Relaxed structures: Na2AgAuTe2

Films of Na2AgAuTe2 with (11-20) faces were cut to different thicknesses. Each has the bulk's composition, and bare surfaces. The in-plane lattice was held at the bulk's, and all atoms relaxed.

The (11-20) surface of Na2AgAuTe2 (P-6m2), 4.7 Å film, relaxed in r2SCAN (VASP):
12
Lattice="8.3098 0 0 0 8.1322 0 0 0 15.3281" pbc="T T F"
Te 4.155 0.853 6.054
Te 0 6.735 6.432
Ag 0 1.287 6.607
Na 2.018 4.368 6.858
Na 6.292 4.368 6.858
Au 4.155 6.784 7.472
Au 4.155 2.718 7.856
Na 2.018 0.302 8.47
Na 6.292 0.302 8.47
Ag 0 5.353 8.721
Te 0 2.669 8.896
Te 4.155 4.919 9.274

The (11-20) surface of Na2AgAuTe2 (P-6m2), 4.7 Å film, relaxed in PBEsol (VASP):
12
Lattice="8.2606 0 0 0 8.0646 0 0 0 15.3281" pbc="T T F"
Te 4.13 0.81 6.06
Te 0 6.73 6.379
Ag 0 1.296 6.714
Na 2.022 4.331 6.794
Na 6.238 4.331 6.794
Au 4.13 6.695 7.476
Au 4.13 2.663 7.852
Na 2.022 0.299 8.534
Na 6.238 0.299 8.534
Ag 0 5.329 8.614
Te 0 2.697 8.949
Te 4.13 4.842 9.268

The (11-20) surface of Na2AgAuTe2 (P-6m2), 7.0 Å film, relaxed in r2SCAN (VASP):
18
Lattice="8.3098 0 0 0 8.1322 0 0 0 17.6561" pbc="T T F"
Te 4.155 1.789 6.197
Te 0 6.353 6.203
Na 2.078 4.095 6.848
Na 6.232 4.095 6.848
Ag 0 0.789 6.854
Au 4.155 7.465 7.059
Au 4.155 2.169 8.828
Te 0 2.648 8.828
Te 4.155 5.503 8.828
Ag 0 5.728 8.828
Na 1.961 8.052 8.828
Na 6.348 8.052 8.828
Au 4.155 7.465 10.597
Ag 0 0.789 10.802
Na 2.078 4.095 10.808
Na 6.232 4.095 10.808
Te 4.155 1.789 11.459
Te 0 6.353 11.453

The (11-20) surface of Na2AgAuTe2 (P-6m2), 7.0 Å film, relaxed in PBEsol (VASP):
18
Lattice="8.2606 0 0 0 8.0646 0 0 0 17.6561" pbc="T T F"
Te 4.13 1.717 6.229
Te 0 6.361 6.243
Na 2.064 4.069 6.81
Na 6.197 4.069 6.81
Ag 0 0.844 6.886
Au 4.13 7.332 7.081
Au 4.13 2.192 8.828
Te 0 2.69 8.828
Te 4.13 5.366 8.828
Ag 0 5.635 8.828
Na 1.955 7.99 8.828
Na 6.305 7.99 8.828
Au 4.13 7.332 10.575
Ag 0 0.844 10.77
Na 2.064 4.069 10.846
Na 6.197 4.069 10.846
Te 4.13 1.717 11.427
Te 0 6.361 11.413

The (11-20) surface of Na2AgAuTe2 (P-6m2), 9.3 Å film, relaxed in r2SCAN (VASP):
24
Lattice="8.3098 0 0 0 8.1322 0 0 0 19.9842" pbc="T T F"
Te 0 6.173 5.907
Te 4.155 1.959 6.061
Na 2.02 4.043 6.75
Na 6.289 4.043 6.75
Ag 0 0.349 7.164
Au 4.155 7.782 7.231
Ag 0 5.879 8.571
Au 4.155 2.247 8.701
Te 4.155 5.647 8.707
Te 0 2.49 8.778
Na 2.104 0.024 9.399
Na 6.206 0.024 9.399
Na 2.104 4.09 10.585
Na 6.206 4.09 10.585
Te 0 6.556 11.206
Te 4.155 1.581 11.277
Au 4.155 6.313 11.283
Ag 0 1.813 11.413
Au 4.155 3.716 12.753
Ag 0 4.415 12.82
Na 2.02 8.109 13.234
Na 6.289 8.109 13.234
Te 4.155 6.025 13.923
Te 0 2.107 14.077

The (11-20) surface of Na2AgAuTe2 (P-6m2), 9.3 Å film, relaxed in PBEsol (VASP):
24
Lattice="8.2606 0 0 0 8.0646 0 0 0 19.9842" pbc="T T F"
Te 0 6.14 5.957
Te 4.13 1.93 6.066
Na 2.019 4.017 6.772
Na 6.241 4.017 6.772
Ag 0 0.356 7.207
Au 4.13 7.713 7.26
Ag 0 5.782 8.595
Au 4.13 2.267 8.688
Te 4.13 5.589 8.739
Te 0 2.483 8.79
Na 2.082 0.015 9.397
Na 6.179 0.015 9.397
Na 2.082 4.047 10.587
Na 6.179 4.047 10.587
Te 4.13 1.556 11.245
Te 0 6.515 11.194
Au 4.13 6.299 11.296
Ag 0 1.75 11.389
Au 4.13 3.681 12.724
Ag 0 4.388 12.777
Na 2.019 8.049 13.212
Na 6.241 8.049 13.212
Te 4.13 5.963 13.918
Te 0 2.108 14.028
